Relaxed structures: Cu2ZnSiS4

In Cu2ZnSiS4, a fraction x of the S atoms was replaced by Se. Every composition used one cell of 16 atoms with 8 of these sites, and the atoms and the lattice relaxed.

Cu4Zn2Si2SeS7 (Pm), relaxed in PBEsol:
{"group": "Pm", "cell": {"a": 6.113, "b": 7.307, "c": 6.416, "beta": 90.22}, "sites": [["Cu", "2c", 0.4969, 0.2531, 0.8283], ["Cu", "2c", 0.992, 0.2641, 0.1625], ["S", "1a", 0.6529, 0, 0.6879], ["S", "1b", 0.1551, 0.5, 0.3242], ["S", "1b", 0.6227, 0.5, 0.6481], ["S", "2c", 0.1282, 0.2408, 0.837], ["S", "2c", 0.6261, 0.264, 0.1633], ["Se", "1a", 0.1241, 0, 0.3445], ["Si", "1a", 0.0057, 0, 0.6796], ["Si", "1b", 0.5073, 0.5, 0.3309], ["Zn", "1a", 0.5219, 0, 0.35], ["Zn", "1b", 0.0045, 0.5, 0.6525]]}

Cu4Zn2Si2SeS7 (Pm), relaxed in r2SCAN:
{"group": "Pm", "cell": {"a": 6.155, "b": 7.346, "c": 6.473, "beta": 90.25}, "sites": [["Cu", "2c", 0.4967, 0.2533, 0.8291], ["Cu", "2c", 0.992, 0.2641, 0.162], ["S", "1a", 0.6561, 0, 0.6862], ["S", "1b", 0.1583, 0.5, 0.3252], ["S", "1b", 0.6232, 0.5, 0.644], ["S", "2c", 0.1265, 0.2393, 0.835], ["S", "2c", 0.6248, 0.2653, 0.1658], ["Se", "1a", 0.124, 0, 0.3482], ["Si", "1a", 0.0054, 0, 0.6795], ["Si", "1b", 0.5072, 0.5, 0.3309], ["Zn", "1a", 0.521, 0, 0.3504], ["Zn", "1b", 0.005, 0.5, 0.6517]]}

Cu4Zn2Si2Se5S3 (P1), relaxed in PBEsol:
16
Lattice="7.5505 -0.0113 -0.0063 -0.0099 6.6 -0.0037 -0.0053 -0.0036 6.2534" pbc="T T T"
Cu 1.97 5.407 0.034
Zn 3.786 2.38 0.068
Se 7.519 4.322 0.745
Se 5.715 1.03 0.793
Se 1.835 1.079 0.808
S 3.797 4.511 0.948
Si 3.816 4.449 3.117
Cu 5.744 1.031 3.181
Cu 1.797 1.224 3.173
Zn 7.484 4.252 3.195
Se 3.807 2.29 3.883
Se 1.943 5.538 3.923
S 5.567 5.482 3.885
S 7.513 2.106 4.068
Cu 5.558 5.398 6.124
Si 7.536 2.162 6.237

Cu4Zn2Si2Se7S (Pm), relaxed in PBEsol:
{"group": "Pm", "cell": {"a": 6.345, "b": 7.665, "c": 6.678, "beta": 90.07}, "sites": [["Cu", "2c", 0.0046, 0.2625, 0.1821], ["Cu", "2c", 0.4974, 0.2534, 0.8269], ["S", "1b", 0.1537, 0.5, 0.3189], ["Se", "1a", 0.121, 0, 0.343], ["Se", "1a", 0.6448, 0, 0.6831], ["Se", "1b", 0.6241, 0.5, 0.6511], ["Se", "2c", 0.1261, 0.2446, 0.8389], ["Se", "2c", 0.6292, 0.2608, 0.162], ["Si", "1a", 0.0076, 0, 0.6699], ["Si", "1b", 0.4972, 0.5, 0.33], ["Zn", "1a", 0.5068, 0, 0.346], ["Zn", "1b", 0.0106, 0.5, 0.6384]]}

Cu4Zn2Si2Se7S (Pm), relaxed in r2SCAN:
{"group": "Pm", "cell": {"a": 6.39, "b": 7.698, "c": 6.738, "beta": 90.05}, "sites": [["Cu", "2c", 0.0042, 0.2627, 0.1813], ["Cu", "2c", 0.4973, 0.2534, 0.8273], ["S", "1b", 0.1573, 0.5, 0.321], ["Se", "1a", 0.1214, 0, 0.3472], ["Se", "1a", 0.6479, 0, 0.6814], ["Se", "1b", 0.6243, 0.5, 0.6472], ["Se", "2c", 0.125, 0.243, 0.8366], ["Se", "2c", 0.6274, 0.2619, 0.1638], ["Si", "1a", 0.0072, 0, 0.6698], ["Si", "1b", 0.4973, 0.5, 0.3299], ["Zn", "1a", 0.5068, 0, 0.3467], ["Zn", "1b", 0.0106, 0.5, 0.6388]]}
